Computed properties of CsNa2Bi (Fm-3m)

CsNa2Bi was modelled from KNa2Sb (Fm-3m) by replacing K by Cs, then replacing Sb by Bi.

How was it computed?
VASP relaxed the cell in PBEsol, with PBE PAW potentials (Na_pv, Cs_sv, Bi_d), a 450 eV cutoff, Gaussian smearing of 0.02 eV. A copy was also relaxed with the hybrid HSE06 (VASP), the machine-learned potential MACE-MPA-0 and r2SCAN (GPAW).

Computing times, on virtual CPUs of a shared AMD EPYC server
Method | k-points | One run
PBEsol (VASP) | 7×7×7 | not given
r2SCAN (GPAW) | 7×7×7 | 2.8 min on 2 CPUs
OFR2 (VASP) | 7×7×7 | not given
HSEsol (VASP) | 3×3×3 | not given
HSE06 (VASP) | 3×3×3 | not given
MACE-MPA-0 | n/a | under 1 s on 1 CPU
One run is the wall time to compute the 4-atom cell from scratch, at fixed geometry with those k-points, plus any analysis of its bands, orbitals and charges, which differs between methods. Semilocal runs correct the energies, forces and stresses of HSEsol (VASP) and HSE06 (VASP) for a coarse k-mesh, and a single run's time leaves them out.

Spin-orbit coupling is left out of the properties listed below, though the crystal holds Bi. The HSE06 k-mesh is coarse, which can put its gap about 0.1 eV off.

Where are the atoms?
data_CsNa2Bi
_symmetry_space_group_name_H-M 'Fm-3m'
_symmetry_Int_Tables_number 225
_cell_length_a 8.124
_cell_length_b 8.124
_cell_length_c 8.124
_cell_angle_alpha 90
_cell_angle_beta 90
_cell_angle_gamma 90
loop_
_atom_site_label
_atom_site_fract_x
_atom_site_fract_y
_atom_site_fract_z
Na1 0.25 0.25 0.25
Cs1 0 0 0.5
Bi1 0 0 0

What does the calculation predict?
Property | PBEsol | HSE06 | MACE-MPA-0 | r2SCAN
Band gap (eV) | 0.09 | 0.55 | n/a | 0.65
Formation energy (eV/atom) | −0.361 | −0.399 | −0.340 | n/a
Volume per atom (Å³) | 33.51 | 34.25 | 35.42 | 34.58
Bulk modulus (GPa) | 17 | n/a | 21 | 17
Harmonic-mean electron mass (m_e) | n/a | 0.052 | n/a | 0.070
Harmonic-mean hole mass (m_e) | n/a | 0.14 | n/a | 0.18
Shear modulus (GPa) | 8 | n/a | 10 | 9
Debye temperature from elasticity (K) | 136 | n/a | 151 | 138

The PBEsol gap is so narrow that the bands may be crossed or inverted.

What is known of its stability?
At 0 K, PBEsol finds no imaginary vibration at the zone centre.